Crystal record: WNbSi2 (R-3m)

WNbSi2 was built from TaNbAs2 (R-3m; itself made from NbN by substitution) by replacing As by Si, then replacing Ta by W.

r2SCAN: meta-GGA DFT (VASP), gave the structure
PBEsol: plane-wave DFT (VASP), relaxed for itself
PET-OMat-S: machine-learned potential, relaxed for itself
revTPSS: meta-GGA DFT (VASP), at the r2SCAN geometry

Computing times, on virtual CPUs of a shared AMD EPYC server
Method | k-points | One run
r2SCAN (VASP) | 12×12×12 | not given
r2SCAN (GPAW) | 12×12×12 | 3.7 min on 8 CPUs
PBEsol (VASP) | 12×12×12 | not given
revTPSS (VASP) | 12×12×12 | not given
PET-OMat-S | n/a | under 1 s on 1 CPU
One run is the wall time to compute the 4-atom cell from scratch, at fixed geometry with those k-points, plus any analysis of its bands, orbitals and charges, which differs between methods.

A machine-learned potential finds that this structure, once disturbed, distorts and gains at least 440 meV per atom. The Fermi velocity is from interpolated bands, which at times puts it 10 to 20% too low. The density of states is a broadened average over interpolated bands, and can be 20% or more from the value at the Fermi level itself.

The crystal is trigonal (R-3m). Its primitive cell in extended XYZ format, in Å:
4
Lattice="1.8027 3.1224 0 -1.8027 3.1224 0 0 -2.0816 5.7781" pbc="T T T"
Si 0 0 4.269
Si 0 4.163 1.509
Nb 0 0 0
W 0 2.082 2.889

At 0 K, PET-OMat-S finds it unstable, with imaginary vibration in a supercell of 32 atoms (down to 67i cm⁻¹). In r2SCAN it is unstable against its elements.

Property | Method and value
Formation energy (eV/atom) | r2SCAN gives 0.192, PBEsol gives 0.128, PET-OMat-S gives 0.154
Volume per atom (Å³) | r2SCAN gives 16.26, PBEsol gives 16.00, PET-OMat-S gives 16.48
Bulk modulus (GPa) | PET-OMat-S gives 161
Density of states at E_F (states/eV per atom) | r2SCAN gives 0.69, PBEsol gives 0.74, revTPSS gives 0.75
Mean Fermi velocity (10⁵ m/s) | r2SCAN gives 5.0, PBEsol gives 4.8, revTPSS gives 4.7

It has no band gap in r2SCAN, and the states at the Fermi level are mainly Nb d and W d.